Relaxed structures from a DFT study of Sr on Sn's site in SnO (P4/nmm)

They can include metastable forms and reference structures, such as a clean host or a free molecule. Learned potentials proposed many of the starting structures, and made any amorphous part.

A periodic cell (O24Sn23Sr), relaxed in r2SCAN+rVV10:
48
Lattice="7.5891 -3.7946 4.7668 3.7946 7.5891 -4.7668 -3.7946 7.5891 4.7668" pbc="T T T"
Sn 2.859 2.841 -1.179
Sn 2.877 6.67 -1.09
Sn 6.643 6.697 -1.089
Sn 2.858 10.406 -1.087
O 0.972 2.96 -0.088
O 10.32 4.747 -0.068
O 6.646 4.792 -0.055
O 0.952 14.119 -0.084
O 8.492 2.826 0.006
O 4.776 2.886 -0.005
O 2.9 4.792 -0.027
O 0.967 6.648 -0.049
O 0.949 10.43 -0.035
O 4.764 6.679 0.083
O 2.846 8.536 0.095
O 6.641 8.562 0.123
O 4.741 10.408 0.087
Sn 4.763 0.951 1.113
Sn 0.959 4.754 1.101
Sn 8.525 4.751 1.114
Sn 0.942 12.331 1.111
Sn 4.761 4.742 1.15
Sn 0.916 8.535 1.162
Sr 0.959 0.952 1.29
Sn 4.742 8.547 1.273
Sn 6.658 -0.948 3.59
Sn 6.631 2.844 3.574
Sn 2.821 6.612 3.6
Sn 6.608 6.636 3.604
Sn -0.946 6.65 3.591
Sn 2.839 10.434 3.588
Sn 6.633 10.437 3.615
Sn 2.829 2.818 3.691
O 4.73 2.842 4.743
O -0.917 4.696 4.738
O -0.825 8.544 4.684
O 2.831 8.518 4.723
O 4.719 -0.889 4.753
O 6.633 0.977 4.75
O 2.833 4.696 4.757
O 6.628 4.737 4.753
O 0.963 6.598 4.773
O 4.709 6.612 4.766
O 6.599 8.51 4.774
Sn 4.785 0.961 5.942
Sn 0.94 4.748 5.937
Sn 4.743 4.735 5.915
Sn 4.715 8.528 5.905

A periodic cell (O24Sn23Sr, charge +2), relaxed in r2SCAN+rVV10:
48
Lattice="7.5891 -3.7946 4.7668 3.7946 7.5891 -4.7668 -3.7946 7.5891 4.7668" pbc="T T T"
Sn 3.102 3.183 -1.471
Sn 2.858 10.396 -1.072
Sn 2.752 6.735 -1.006
Sn 6.516 6.717 -1.044
O 2.003 1.995 -0.154
O 4.745 2.913 -0.113
O 2.725 4.766 -0.064
O 0.923 10.501 -0.06
O 8.501 2.924 0.03
O 6.593 4.84 -0.001
O 0.893 6.699 0.149
O 4.621 6.659 0.138
O 4.71 10.411 0.149
O 6.575 8.528 0.239
O 2.761 8.585 0.163
Sn 0.935 12.386 1.029
Sn 4.858 1.029 1.113
Sn 8.502 4.801 1.139
Sn 4.714 4.736 1.175
Sn 0.951 4.868 1.241
Sn 0.843 8.658 1.207
Sn 4.675 8.566 1.349
Sr 0.834 0.786 1.449
Sn 6.46 -0.997 3.491
Sn -0.96 6.588 3.537
Sn 6.667 2.834 3.607
Sn 2.816 6.644 3.599
Sn 6.577 6.676 3.572
Sn 2.897 10.512 3.567
Sn 6.597 10.487 3.575
Sn 2.797 2.754 3.736
O 4.671 -0.854 4.641
O -2.862 6.544 4.569
O 6.546 -2.748 4.711
O 6.849 0.752 4.736
O 4.799 2.73 4.739
O -0.892 4.731 4.7
O 2.822 4.682 4.733
O 6.617 4.787 4.715
O 2.856 8.586 4.676
O 6.562 8.557 4.737
O 4.675 6.632 4.754
O 0.934 6.705 4.773
O -0.877 8.429 4.835
Sn 4.778 0.908 5.939
Sn 4.741 4.74 5.886
Sn 0.942 4.782 5.918
Sn 4.721 8.567 5.885

A periodic cell (O50Sn49Sr), relaxed in r2SCAN+rVV10:
100
Lattice="0 -11.3837 4.7668 -7.5891 3.7946 9.5336 -11.3837 3.7946 -4.7668" pbc="T T T"
Sn -12.336 -0.95 -1.165
Sn -8.506 -0.948 -1.167
Sn -12.314 2.854 -1.059
Sn -8.537 2.862 -1.059
O -10.423 -4.627 -0.061
O -12.349 -2.809 0.013
O -8.494 -2.813 0.003
O -4.744 -2.839 0.01
O -2.861 -0.968 0.019
O -10.418 -0.944 -0.038
O -6.615 -0.928 0.014
O -12.316 0.962 0.003
O -8.523 0.967 0.001
O -4.729 0.971 -0.019
O -14.21 2.845 -0.002
O -10.424 2.848 0.115
Sn -6.628 -6.646 1.127
Sn -10.419 -2.824 1.12
Sn -2.846 0.963 1.125
Sn -6.633 -2.839 1.161
Sn -2.849 -2.849 1.156
Sn -14.228 0.942 1.169
Sn -10.42 0.91 1.174
Sn -6.609 0.952 1.154
Sn -14.252 4.738 1.19
Sr -10.429 -6.64 1.295
Sn -4.725 -8.507 3.604
Sn -0.935 -8.53 3.615
Sn -4.741 -4.728 3.624
Sn -12.326 -0.947 3.616
Sn -8.533 -0.944 3.613
Sn -4.748 -0.949 3.622
Sn -16.102 2.844 3.621
Sn -12.313 2.839 3.634
Sn -8.534 2.848 3.637
Sn -12.314 -4.759 3.712
Sn -8.543 -4.753 3.715
O -1.049 -10.425 4.7
O -18.023 6.526 4.708
O -6.641 -8.52 4.766
O -2.856 -8.491 4.774
O -4.742 -6.613 4.779
O -14.21 -4.758 4.766
O -6.656 -4.737 4.782
O -2.846 -4.723 4.777
O -12.321 -2.864 4.767
O -8.543 -2.858 4.772
O -4.745 -2.835 4.797
O -14.217 -0.953 4.783
O -10.428 -0.954 4.765
O -6.647 -0.953 4.78
O -12.316 0.942 4.775
O -8.534 0.947 4.775
O -4.744 0.942 4.776
O -16.113 0.954 4.783
O -14.201 2.837 4.775
O -10.42 2.84 4.792
O -6.638 2.844 4.781
O -16.091 4.711 4.78
O -12.314 4.725 4.785
O -12.317 -6.646 4.882
O -8.535 -6.64 4.886
O -10.429 -4.754 4.885
Sn -2.834 -6.628 5.926
Sn -14.233 -2.844 5.932
Sn -6.636 -2.828 5.943
Sn -14.214 0.95 5.936
Sn -10.427 0.943 5.935
Sn -6.643 0.947 5.936
Sn -18.022 4.723 5.891
Sn -14.219 4.736 5.928
Sn -6.605 -6.634 5.961
Sn -10.433 -2.817 5.955
Sn -10.428 -6.643 6.053
Sn -4.744 -8.544 8.385
Sn -12.33 -4.764 8.392
Sn -16.127 -4.747 8.388
Sn -8.533 -4.74 8.407
Sn -4.735 -4.736 8.403
Sn -16.121 -0.951 8.386
Sn -12.344 -0.936 8.383
Sn -8.555 -0.947 8.381
Sn -12.316 2.845 8.383
Sn -8.532 2.85 8.387
O -4.736 -6.645 9.543
O -14.202 -4.782 9.545
O -10.435 -4.742 9.546
O -16.015 -2.851 9.468
O -12.343 -2.853 9.509
O -8.542 -2.84 9.547
O -10.458 -0.954 9.535
O -6.637 -0.948 9.502
O -8.57 0.92 9.543
O -8.531 -6.637 9.555
O -6.632 -4.735 9.553
O -14.209 -0.921 9.555
Sn -10.429 -6.638 10.712
Sn -6.633 -6.64 10.703
Sn -10.449 -2.842 10.686
Sn -6.636 -2.827 10.691

A periodic cell (O24Sn23Sr), relaxed in HSE06:
48
Lattice="7.5891 -3.7946 4.7668 3.7946 7.5891 -4.7668 -3.7946 7.5891 4.7668" pbc="T T T"
Sn 2.859 2.837 -1.158
Sn 2.871 6.672 -1.08
Sn 6.637 6.695 -1.068
Sn 2.859 10.413 -1.077
O 0.976 2.973 -0.086
O 10.309 4.747 -0.06
O 6.645 4.792 -0.058
O 0.951 14.107 -0.08
O 8.486 2.825 0.008
O 4.784 2.886 -0.005
O 2.902 4.801 -0.029
O 0.971 6.652 -0.048
O 0.955 10.424 -0.04
O 4.757 6.681 0.084
O 2.848 8.54 0.093
O 6.636 8.562 0.123
O 4.74 10.404 0.09
Sn 4.767 0.95 1.107
Sn 4.763 4.741 1.138
Sn 8.519 4.747 1.104
Sn 0.956 4.76 1.087
Sn 0.943 12.32 1.094
Sr 0.963 0.955 1.232
Sn 0.92 8.536 1.154
Sn 4.743 8.544 1.27
Sn 6.661 -0.952 3.616
Sn 6.632 2.843 3.589
Sn -0.948 6.649 3.613
Sn 2.824 6.614 3.607
Sn 6.61 6.635 3.618
Sn 2.842 10.432 3.595
Sn 6.632 10.442 3.636
Sn 2.829 2.817 3.703
O 4.726 2.843 4.741
O -0.913 4.691 4.74
O -0.81 8.543 4.684
O 2.83 8.518 4.723
O 4.712 -0.892 4.752
O 6.631 0.981 4.751
O 2.831 4.693 4.752
O 6.631 4.737 4.756
O 0.969 6.598 4.772
O 4.709 6.616 4.767
O 6.595 8.509 4.776
Sn 4.781 0.96 5.923
Sn 0.94 4.749 5.923
Sn 4.742 4.739 5.896
Sn 4.714 8.532 5.894

A periodic cell (O24Sn23Sr, charge +2), relaxed in HSE06:
48
Lattice="7.5891 -3.7946 4.7668 3.7946 7.5891 -4.7668 -3.7946 7.5891 4.7668" pbc="T T T"
Sn 3.118 3.186 -1.44
Sn 2.858 10.408 -1.066
Sn 2.767 6.73 -0.995
Sn 6.51 6.716 -1.034
O 2.036 1.971 -0.146
O 4.757 2.914 -0.113
O 2.726 4.772 -0.068
O 0.929 10.503 -0.07
O 8.495 2.922 0.034
O 6.596 4.844 -0.011
O 0.906 6.703 0.132
O 4.622 6.652 0.144
O 2.768 8.587 0.147
O 4.706 10.414 0.141
O 6.573 8.535 0.226
Sn 0.935 12.372 1.023
Sn 4.871 1.021 1.107
Sn 8.492 4.791 1.128
Sn 4.73 4.737 1.166
Sn 0.947 4.89 1.224
Sn 0.855 8.657 1.182
Sn 4.683 8.57 1.329
Sr 0.835 0.793 1.421
Sn 6.438 -0.994 3.511
Sn 6.657 2.838 3.617
Sn -0.965 6.581 3.559
Sn 2.81 6.646 3.613
Sn 6.568 6.676 3.592
Sn 2.903 10.505 3.573
Sn 6.598 10.489 3.595
Sn 2.795 2.767 3.737
O 4.657 -0.844 4.641
O -2.867 6.528 4.585
O 6.529 -2.744 4.724
O 6.862 0.744 4.738
O 4.795 2.727 4.732
O -0.892 4.73 4.7
O 2.82 4.675 4.732
O 6.611 4.785 4.719
O 2.856 8.587 4.672
O 6.557 8.553 4.745
O 4.665 6.632 4.76
O 0.94 6.699 4.781
O -0.879 8.431 4.849
Sn 4.764 0.918 5.924
Sn 0.941 4.776 5.904
Sn 4.731 4.751 5.878
Sn 4.712 8.568 5.878

A periodic cell (O24Sn23Sr), relaxed in DD-RSH-CAM:
48
Lattice="7.5891 -3.7946 4.7668 3.7946 7.5891 -4.7668 -3.7946 7.5891 4.7668" pbc="T T T"
Sn 2.86 2.839 -1.145
Sn 2.877 6.673 -1.059
Sn 6.635 6.698 -1.057
Sn 2.863 10.41 -1.058
O 0.975 2.975 -0.08
O 10.308 4.749 -0.056
O 6.645 4.799 -0.058
O 0.953 14.103 -0.075
O 8.487 2.827 0.009
O 4.782 2.887 -0.005
O 2.902 4.802 -0.028
O 0.973 6.65 -0.049
O 0.957 10.427 -0.041
O 4.762 6.681 0.085
O 2.848 8.539 0.093
O 6.639 8.563 0.118
O 4.743 10.407 0.089
Sn 4.768 0.949 1.086
Sn 4.762 4.742 1.116
Sn 0.957 4.762 1.072
Sn 8.517 4.751 1.086
Sn 0.922 8.536 1.13
Sn 0.942 12.319 1.082
Sr 0.962 0.951 1.242
Sn 4.745 8.547 1.244
Sn 6.657 -0.948 3.626
Sn 6.63 2.843 3.606
Sn -0.946 6.646 3.626
Sn 2.822 6.613 3.628
Sn 6.609 6.634 3.635
Sn 2.841 10.433 3.619
Sn 2.826 2.815 3.716
Sn 6.633 10.441 3.651
O 4.721 2.843 4.739
O -0.913 4.687 4.742
O 2.831 4.689 4.749
O -0.811 8.543 4.687
O 2.83 8.516 4.724
O 4.708 -0.887 4.75
O 6.63 0.982 4.752
O 6.627 4.737 4.757
O 0.968 6.595 4.77
O 4.708 6.611 4.767
O 6.596 8.506 4.774
Sn 4.779 0.962 5.906
Sn 0.942 4.747 5.903
Sn 4.739 4.736 5.879
Sn 4.715 8.531 5.872

A periodic cell (O24Sn23Sr, charge +2), relaxed in DD-RSH-CAM:
48
Lattice="7.5891 -3.7946 4.7668 3.7946 7.5891 -4.7668 -3.7946 7.5891 4.7668" pbc="T T T"
Sn 3.123 3.186 -1.424
Sn 2.857 10.405 -1.055
Sn 2.783 6.729 -0.991
Sn 6.52 6.718 -1.025
O 2.089 1.935 -0.143
O 4.758 2.911 -0.107
O 2.74 4.777 -0.072
O 0.932 10.506 -0.062
O 8.479 2.909 0.036
O 6.601 4.846 -0.007
O 0.916 6.71 0.115
O 4.638 6.657 0.144
O 2.775 8.585 0.139
O 4.707 10.42 0.133
O 6.563 8.544 0.216
Sn 0.933 12.377 1.012
Sn 4.866 1.004 1.09
Sn 8.497 4.78 1.118
Sn 4.739 4.744 1.152
Sn 0.937 4.904 1.191
Sn 0.862 8.657 1.161
Sn 4.682 8.581 1.309
Sr 0.832 0.795 1.407
Sn 6.424 -0.978 3.539
Sn 6.643 2.853 3.632
Sn -0.96 6.573 3.577
Sn 2.811 6.642 3.627
Sn 6.567 6.677 3.615
Sn 2.895 10.497 3.589
Sn 6.59 10.476 3.624
Sn 2.795 2.778 3.748
O -2.867 6.527 4.586
O 6.512 -2.752 4.723
O 4.654 -0.833 4.658
O 6.836 0.777 4.737
O 4.783 2.736 4.728
O -0.891 4.728 4.698
O 2.816 4.676 4.734
O 6.612 4.791 4.725
O 2.847 8.577 4.674
O 4.661 6.631 4.76
O 0.954 6.681 4.777
O 6.552 8.543 4.758
O -0.86 8.408 4.853
Sn 4.74 0.937 5.91
Sn 0.941 4.772 5.887
Sn 4.729 4.755 5.855
Sn 4.709 8.56 5.87
